Relaxed structures from a DFT study of Ce on Ga's site in ZnInGaO4 (R3m)

They can include metastable forms and reference structures, such as a clean host or a free molecule. Learned potentials proposed many of the starting structures, and made any amorphous part.

A periodic cell (CeGa8In9O36Zn9, charge +1), relaxed in r2SCAN:
63
Lattice="-4.966 -8.6013 0 4.966 -8.6013 0 -1.6553 -4.7785 8.5883" pbc="T T T"
Zn -4.957 -8.612 0.007
O 1.65 -12.424 0.298
O -0.015 -15.292 0.555
O -1.669 -12.439 0.552
O -3.301 -9.568 0.562
O 3.3 -9.551 0.556
O 0.002 -9.543 0.553
O -1.64 -6.699 0.557
O 1.65 -6.693 0.56
O 0.012 -3.84 0.557
Ce 1.655 -12.426 2.446
O 0.013 -17.212 2.504
Ga -0.043 -15.353 2.539
O 1.655 -14.56 2.5
O -1.654 -14.339 2.509
Ga -1.727 -12.436 2.529
O -3.31 -11.461 2.527
O -0.19 -11.361 2.488
O 3.504 -11.359 2.5
Ga -3.308 -9.561 2.525
Ga -0.028 -9.492 2.529
Ga 3.341 -9.492 2.54
O -1.664 -8.609 2.526
O 1.658 -8.605 2.511
Ga -1.61 -6.749 2.536
Ga 1.653 -6.691 2.521
O 0 -5.737 2.502
Ga 0.072 -3.837 2.536
O -1.662 -18.165 4.488
O -3.317 -15.289 4.46
O 0 -15.285 4.487
O -4.982 -12.441 4.484
O -1.636 -12.431 4.481
O -3.317 -9.555 4.47
O 0.014 -9.574 4.481
O -1.65 -6.671 4.484
O 1.651 -12.423 4.599
In -1.663 -14.332 5.535
In -3.307 -11.475 5.521
In -1.649 -8.604 5.521
In 1.648 -8.599 5.534
In -0.003 -17.202 5.558
In 1.655 -14.361 5.623
In -0.029 -11.453 5.645
In 3.331 -11.458 5.624
In 0.002 -5.737 5.558
O -1.675 -16.237 6.575
O -3.312 -13.375 6.6
O -0.015 -13.389 6.625
O -4.945 -10.52 6.592
O -1.685 -10.497 6.613
O 1.655 -10.498 6.626
O -3.295 -7.662 6.592
O -0.006 -7.649 6.599
O -1.649 -4.784 6.637
Zn -1.759 -16.191 8.501
Zn -4.961 -10.622 8.521
Zn -3.218 -7.604 8.521
Zn -3.314 -13.384 8.553
Zn -0.003 -13.376 8.582
Zn -1.655 -10.519 8.574
Zn 1.644 -10.52 8.584
Zn -0.002 -7.649 8.553

A periodic cell (CeGa8In9O36Zn9, atomic moments summing to 0.8 μB), relaxed in r2SCAN:
63
Lattice="-4.966 -8.6013 0 4.966 -8.6013 0 -1.6553 -4.7785 8.5883" pbc="T T T"
Zn -4.958 -8.614 0.015
O 1.651 -12.428 0.212
O -0.022 -15.297 0.548
O -1.679 -12.445 0.55
O -0.002 -9.536 0.55
O 3.298 -9.546 0.549
O -1.636 -6.706 0.544
O 0.017 -3.847 0.545
O -3.3 -9.573 0.571
O 1.65 -6.697 0.553
Ce 1.663 -12.434 2.437
O 0.009 -17.212 2.5
Ga -0.042 -15.348 2.545
O 1.651 -14.61 2.502
O -1.663 -14.346 2.512
Ga -1.718 -12.437 2.532
O -3.311 -11.466 2.537
O -0.221 -11.345 2.485
O 3.544 -11.334 2.499
Ga -3.311 -9.563 2.535
Ga -0.025 -9.504 2.531
Ga 3.336 -9.499 2.545
O -1.663 -8.611 2.535
O 1.656 -8.598 2.515
Ga -1.615 -6.744 2.532
Ga 1.651 -6.693 2.522
O 0.006 -5.743 2.495
Ga 0.063 -3.839 2.533
O -1.66 -18.152 4.502
O -3.321 -15.289 4.466
O -0.013 -15.297 4.502
O -4.977 -12.455 4.489
O -1.641 -12.44 4.491
O -3.326 -9.553 4.479
O 0.017 -9.568 4.49
O -1.638 -6.673 4.488
O 1.65 -12.425 4.661
In -1.667 -14.336 5.545
In -3.309 -11.482 5.518
In -1.646 -8.603 5.519
In 1.647 -8.597 5.544
In -0.009 -17.201 5.598
In 1.656 -14.352 5.618
In -0.019 -11.461 5.643
In 3.322 -11.467 5.62
In 0.002 -5.74 5.566
O -1.693 -16.229 6.589
O -3.315 -13.378 6.607
O -0.029 -13.399 6.635
O -4.947 -10.54 6.587
O -1.682 -10.501 6.607
O 1.654 -10.482 6.636
O -3.28 -7.654 6.588
O -0.007 -7.649 6.607
O -1.633 -4.795 6.65
Zn -1.746 -16.202 8.527
Zn -4.964 -10.61 8.528
Zn -3.231 -7.611 8.53
Zn -3.316 -13.388 8.559
Zn -0.006 -13.382 8.585
Zn -1.655 -10.524 8.57
Zn 1.645 -10.521 8.587
Zn -0.003 -7.652 8.559

A periodic cell (CeGa24In25O100Zn25, charge +1), relaxed in r2SCAN:
175
Lattice="-8.2766 -4.7785 8.5883 0 9.557 8.5883 -8.2766 4.7785 -8.5883" pbc="T T T"
Ga -9.925 3.826 -6.066
Ga -6.625 3.826 -6.066
O -8.275 4.778 -6.082
Ga -8.275 6.684 -6.066
O -9.929 3.825 -4.118
O -6.624 3.825 -4.118
O -8.277 6.687 -4.118
In -9.938 1.909 -3.063
In -6.615 1.909 -3.063
In -11.592 4.775 -3.064
In -4.96 4.776 -3.063
In -9.931 7.653 -3.064
In -6.622 7.653 -3.064
In -13.245 1.91 -3.036
In -3.308 1.91 -3.036
In -8.277 4.78 -3.044
In -8.276 10.517 -3.036
O -8.277 2.849 -2.017
O -11.585 2.869 -1.989
O -4.968 2.869 -1.989
O -9.948 5.745 -2.017
O -6.605 5.744 -2.017
O -8.276 8.6 -1.989
Zn -8.275 2.746 -0.086
Zn -10.037 5.796 -0.087
Zn -6.514 5.795 -0.087
Zn -11.599 2.86 -0.029
Zn -4.951 2.859 -0.028
Zn -8.276 8.617 -0.029
O -8.274 4.779 0.301
O -9.95 1.901 0.549
O -6.601 1.9 0.55
O -11.606 4.768 0.548
O -4.945 4.767 0.55
O -9.931 7.669 0.549
O -6.621 7.669 0.55
O -13.245 1.91 0.556
O -3.304 1.909 0.557
O -8.276 10.518 0.556
Ce -8.275 4.779 2.443
Ga -11.604 -0.969 2.525
Ga -8.275 -0.967 2.528
Ga -4.947 -0.97 2.525
O -13.245 -0.001 2.511
O -9.947 -0.046 2.511
O -6.603 -0.046 2.512
O -3.305 -0.001 2.512
Ga -9.984 1.828 2.533
Ga -6.567 1.828 2.533
Ga -13.248 1.907 2.522
Ga -3.302 1.907 2.522
O -8.276 2.633 2.496
O -14.899 2.864 2.511
O -11.585 2.868 2.507
O -4.965 2.868 2.506
O -1.651 2.864 2.512
Ga -14.917 4.77 2.525
Ga -11.684 4.774 2.531
Ga -4.866 4.774 2.533
Ga -1.632 4.77 2.525
O -13.288 5.742 2.511
O -3.261 5.742 2.512
O -10.133 5.851 2.494
O -6.417 5.852 2.496
Ga -13.25 7.651 2.528
Ga -9.976 7.733 2.531
Ga -6.574 7.734 2.533
Ga -3.299 7.651 2.528
O -11.616 8.639 2.511
O -8.275 8.6 2.507
O -4.933 8.639 2.511
Ga -11.589 10.535 2.525
Ga -8.275 10.521 2.522
Ga -4.961 10.536 2.525
O -9.929 11.473 2.511
O -6.621 11.473 2.511
O -11.588 -0.962 4.475
O -8.277 -0.952 4.474
O -4.965 -0.962 4.475
O -13.235 1.917 4.466
O -9.93 1.916 4.488
O -6.622 1.917 4.488
O -3.318 1.916 4.466
O -14.904 4.782 4.474
O -11.582 4.779 4.487
O -4.97 4.777 4.488
O -1.649 4.782 4.475
O -13.24 7.645 4.474
O -9.929 7.642 4.487
O -6.623 7.643 4.488
O -3.313 7.645 4.474
O -11.592 10.518 4.475
O -8.277 10.505 4.466
O -4.96 10.517 4.475
O -8.276 4.779 4.606
In -8.276 -2.869 5.547
In -14.899 8.603 5.547
In -1.653 8.602 5.547
In -9.935 -0.009 5.551
In -6.617 -0.009 5.551
In -8.276 2.829 5.645
In -11.592 2.865 5.555
In -4.96 2.864 5.556
In -13.253 5.737 5.551
In -3.3 5.737 5.551
In -9.965 5.754 5.646
In -6.588 5.754 5.645
In -11.594 8.61 5.551
In -8.276 8.608 5.554
In -4.959 8.61 5.551
O -9.93 -1.916 6.609
O -6.622 -1.915 6.608
O -8.276 0.926 6.63
O -11.587 0.952 6.607
O -4.965 0.952 6.607
O -13.246 3.825 6.607
O -9.944 3.816 6.638
O -6.608 3.816 6.637
O -3.306 3.825 6.607
O -14.901 6.694 6.609
O -11.614 6.706 6.63
O -8.276 6.705 6.638
O -4.939 6.706 6.63
O -1.651 6.694 6.609
O -13.247 9.559 6.609
O -9.935 9.561 6.607
O -6.618 9.56 6.607
O -3.305 9.559 6.609
Zn -9.927 -1.918 8.575
Zn -6.624 -1.917 8.574
Zn -8.275 0.944 8.597
Zn -11.562 0.955 8.57
Zn -4.988 0.955 8.57
Zn -13.23 3.844 8.57
Zn -9.936 3.82 8.609
Zn -6.615 3.82 8.609
Zn -3.321 3.844 8.57
Zn -14.901 6.697 8.575
Zn -11.596 6.696 8.597
Zn -8.275 6.696 8.609
Zn -4.954 6.696 8.597
Zn -1.651 6.697 8.575
Zn -9.943 9.538 8.57
Zn -6.608 9.537 8.57
Zn -13.249 9.557 8.575
Zn -3.302 9.557 8.575
O -8.275 -2.87 9.142
O -9.926 -0.012 9.144
O -6.624 -0.012 9.143
O -11.597 2.861 9.149
O -8.275 2.86 9.144
O -4.954 2.861 9.148
O -13.25 5.745 9.144
O -9.937 5.738 9.144
O -6.614 5.738 9.144
O -3.301 5.744 9.143
O -14.9 8.603 9.142
O -11.598 8.605 9.143
O -8.275 8.615 9.149
O -4.952 8.604 9.144
O -1.651 8.603 9.142
O -8.274 0.958 11.092
Ga -8.275 2.867 11.116
O -9.926 3.825 11.088
O -6.623 3.825 11.088
Ga -9.931 5.734 11.116
Ga -6.619 5.734 11.116
O -11.583 6.689 11.091
O -8.274 6.685 11.088
O -4.966 6.689 11.092
O -8.276 2.869 13.061
O -9.931 5.734 13.061
O -6.622 5.734 13.061
O -8.276 4.779 15.194
Zn -8.276 4.779 17.161

A periodic cell (CeGa8In9O36Zn9, charge +1), relaxed in HSE06:
63
Lattice="-4.966 -8.6013 0 4.966 -8.6013 0 -1.6553 -4.7785 8.5883" pbc="T T T"
Zn -4.959 -8.609 0.001
O 1.651 -12.424 0.336
O -0.012 -15.291 0.556
O -1.668 -12.433 0.556
O -3.303 -9.565 0.57
O 3.301 -9.552 0.556
O -0.001 -9.547 0.557
O -1.643 -6.698 0.56
O 1.651 -6.691 0.566
O 0.01 -3.834 0.56
O 0.011 -17.212 2.507
Ga -0.042 -15.353 2.538
O 1.655 -14.549 2.502
O -1.652 -14.338 2.514
Ga -1.726 -12.434 2.532
Ce 1.656 -12.427 2.464
O -3.309 -11.462 2.533
O -0.179 -11.367 2.496
O 3.494 -11.365 2.503
Ga -3.308 -9.561 2.53
Ga -0.029 -9.495 2.532
Ga 3.341 -9.493 2.539
O -1.662 -8.61 2.533
O 1.657 -8.607 2.515
Ga -1.611 -6.75 2.538
Ga 1.653 -6.691 2.526
O -0.001 -5.736 2.508
Ga 0.072 -3.835 2.539
O -1.661 -18.167 4.487
O -3.317 -15.291 4.463
O 0.002 -15.287 4.486
O -4.979 -12.439 4.487
O -1.637 -12.43 4.485
O -3.314 -9.558 4.472
O 0.011 -9.575 4.485
O -1.652 -6.675 4.487
O 1.652 -12.425 4.598
In -0.003 -17.204 5.547
In -1.661 -14.333 5.528
In -3.306 -11.476 5.52
In -1.649 -8.605 5.52
In 1.648 -8.601 5.528
In 1.655 -14.363 5.619
In -0.031 -11.453 5.643
In 3.333 -11.458 5.619
In 0.002 -5.738 5.551
O -1.673 -16.239 6.563
O -3.312 -13.378 6.592
O -0.012 -13.389 6.615
O -4.945 -10.517 6.581
O -1.683 -10.499 6.607
O 1.655 -10.501 6.615
O -3.298 -7.663 6.581
O -0.004 -7.648 6.592
O -1.65 -4.783 6.623
Zn -1.757 -16.192 8.493
Zn -4.961 -10.62 8.513
Zn -3.219 -7.602 8.513
Zn -3.315 -13.383 8.554
Zn -0.007 -13.376 8.581
Zn -1.657 -10.516 8.576
Zn 1.645 -10.515 8.582
Zn -0.003 -7.646 8.554

A periodic cell (CeGa8In9O36Zn9, net moment 1 μB), relaxed in HSE06:
63
Lattice="-4.966 -8.6013 0 4.966 -8.6013 0 -1.6553 -4.7785 8.5883" pbc="T T T"
Zn -4.961 -8.61 0.015
Zn 3.3 -5.736 -0.001
O 1.652 -12.428 0.2
O -0.022 -15.294 0.547
O 3.296 -9.546 0.548
O -1.637 -6.702 0.545
O 0.015 -3.842 0.545
O -1.678 -12.439 0.552
O -3.3 -9.57 0.58
O -0.004 -9.539 0.552
O 1.65 -6.693 0.563
O 0.007 -17.212 2.504
Ga -0.037 -15.352 2.546
O 1.653 -14.621 2.502
O -1.659 -14.344 2.517
Ga -1.718 -12.432 2.533
Ce 1.661 -12.433 2.454
O -3.311 -11.468 2.541
O -0.231 -11.34 2.492
O 3.552 -11.332 2.501
Ga -3.311 -9.563 2.54
Ga -0.029 -9.507 2.533
Ga 3.34 -9.502 2.546
O -1.661 -8.61 2.54
O 1.656 -8.602 2.519
Ga -1.618 -6.747 2.535
Ga 1.651 -6.693 2.528
O 0.004 -5.742 2.499
Ga 0.064 -3.835 2.535
O -1.661 -18.154 4.505
O -3.322 -15.29 4.467
O -0.012 -15.298 4.505
O -4.974 -12.457 4.492
O -1.644 -12.442 4.495
O -3.321 -9.557 4.481
O 0.015 -9.567 4.496
O -1.635 -6.676 4.492
O 1.651 -12.427 4.696
In -1.666 -14.337 5.538
In -3.309 -11.485 5.514
In -1.645 -8.603 5.515
In 1.646 -8.599 5.538
In -0.009 -17.203 5.591
In 1.657 -14.353 5.618
In -0.019 -11.463 5.643
In 3.321 -11.469 5.619
In 0.003 -5.741 5.561
O -1.694 -16.23 6.571
O -3.315 -13.38 6.601
O -0.035 -13.402 6.632
O -4.948 -10.543 6.571
O -1.68 -10.504 6.599
O 1.652 -10.479 6.632
O -3.279 -7.653 6.571
O -0.005 -7.649 6.601
O -1.627 -4.799 6.646
Zn -1.736 -16.207 8.515
Zn -4.965 -10.599 8.519
Zn -3.24 -7.612 8.52
Zn -3.316 -13.385 8.561
Zn -0.01 -13.38 8.586
Zn -1.656 -10.519 8.57
Zn -0.004 -7.649 8.561

A periodic cell (CeGa8In9O36Zn9, charge +1), relaxed in DD-RSH-CAM:
63
Lattice="-4.966 -8.6013 0 4.966 -8.6013 0 -1.6553 -4.7785 8.5883" pbc="T T T"
Zn -4.959 -8.609 0.007
Zn 1.648 -8.6 0.001
Zn 3.303 -5.734 0.002
O 1.652 -12.425 0.352
O -0.008 -15.291 0.565
O -1.666 -12.428 0.566
O -3.302 -9.565 0.581
O -0.004 -9.551 0.566
O 3.303 -9.555 0.565
O -1.647 -6.699 0.568
O 1.652 -6.691 0.577
O 0.009 -3.831 0.568
O 0.01 -17.211 2.506
Ga -0.04 -15.354 2.539
O 1.656 -14.537 2.5
O -1.651 -14.336 2.513
Ga -1.726 -12.431 2.533
Ce 1.655 -12.426 2.484
O -3.31 -11.463 2.532
O -0.171 -11.373 2.495
O 3.484 -11.372 2.501
Ga -3.308 -9.561 2.533
Ga -0.032 -9.496 2.533
Ga 3.342 -9.495 2.539
O -1.662 -8.609 2.531
O 1.656 -8.609 2.514
Ga -1.613 -6.751 2.539
Ga 1.653 -6.691 2.528
O -0.003 -5.735 2.506
Ga 0.072 -3.833 2.539
O -1.661 -18.169 4.483
O -3.317 -15.291 4.459
O 0.004 -15.286 4.482
O -4.98 -12.437 4.483
O -1.637 -12.428 4.483
O -3.313 -9.559 4.47
O 0.009 -9.575 4.483
O -1.653 -6.676 4.483
O 1.652 -12.425 4.626
In -0.003 -17.204 5.538
In -1.661 -14.332 5.519
In -3.306 -11.476 5.514
In -1.649 -8.605 5.514
In 1.647 -8.602 5.519
In 0.002 -5.738 5.541
In 1.655 -14.363 5.622
In -0.032 -11.453 5.648
In 3.333 -11.458 5.623
O -1.674 -16.239 6.546
O -3.313 -13.379 6.58
O -0.017 -13.391 6.611
O -4.946 -10.518 6.567
O -1.682 -10.499 6.6
O 1.655 -10.496 6.612
O -3.298 -7.663 6.566
O -0.004 -7.647 6.579
O -1.645 -4.787 6.618
Zn -1.75 -16.196 8.486
Zn -4.96 -10.613 8.508
Zn -3.224 -7.606 8.507
Zn -3.314 -13.383 8.556
Zn -1.658 -10.515 8.583
Zn -0.002 -7.646 8.555

A periodic cell (CeGa8In9O36Zn9, net moment 1 μB), relaxed in DD-RSH-CAM:
63
Lattice="-4.966 -8.6013 0 4.966 -8.6013 0 -1.6553 -4.7785 8.5883" pbc="T T T"
Zn -4.959 -8.609 0.015
Zn 1.647 -8.601 0.001
Zn 3.304 -5.732 0.002
O 1.653 -12.425 0.198
O -1.636 -6.7 0.548
O 0.016 -3.839 0.548
O -0.018 -15.292 0.553
O -1.676 -12.435 0.556
O -3.299 -9.568 0.586
O -0.003 -9.539 0.556
O 3.299 -9.545 0.553
O 1.652 -6.691 0.576
O 0.009 -17.211 2.501
Ga -0.031 -15.355 2.544
O 1.656 -14.626 2.5
O -1.651 -14.338 2.512
Ga -1.721 -12.425 2.532
Ce 1.657 -12.428 2.463
O -3.31 -11.466 2.533
O -0.243 -11.331 2.488
O 3.561 -11.327 2.498
Ga -3.308 -9.561 2.538
Ga -0.035 -9.504 2.532
Ga 3.348 -9.502 2.544
O -1.66 -8.607 2.533
O 1.657 -8.608 2.513
Ga -1.62 -6.75 2.533
Ga 1.653 -6.691 2.528
O -0.001 -5.736 2.496
Ga 0.068 -3.827 2.533
O -1.661 -18.152 4.5
O -3.321 -15.289 4.457
O -0.011 -15.294 4.499
O -4.971 -12.456 4.488
O -1.645 -12.441 4.492
O -3.317 -9.557 4.475
O 0.016 -9.563 4.492
O -1.632 -6.675 4.488
O 1.653 -12.426 4.72
In -1.665 -14.335 5.529
In -3.307 -11.483 5.507
In -1.643 -8.601 5.507
In 1.648 -8.598 5.529
In -0.008 -17.201 5.579
In 1.658 -14.354 5.619
In -0.02 -11.46 5.644
In 3.325 -11.466 5.619
In 0.004 -5.739 5.55
O -1.695 -16.226 6.551
O -3.314 -13.381 6.587
O -0.038 -13.401 6.625
O -4.946 -10.542 6.553
O -1.677 -10.502 6.589
O 1.653 -10.473 6.625
O -3.277 -7.652 6.553
O -0.002 -7.645 6.587
O -1.621 -4.801 6.637
Zn -1.734 -16.205 8.502
Zn -4.963 -10.593 8.51
Zn -3.242 -7.613 8.51
Zn -3.313 -13.383 8.559
Zn -1.656 -10.516 8.572
Zn -0.002 -7.648 8.559
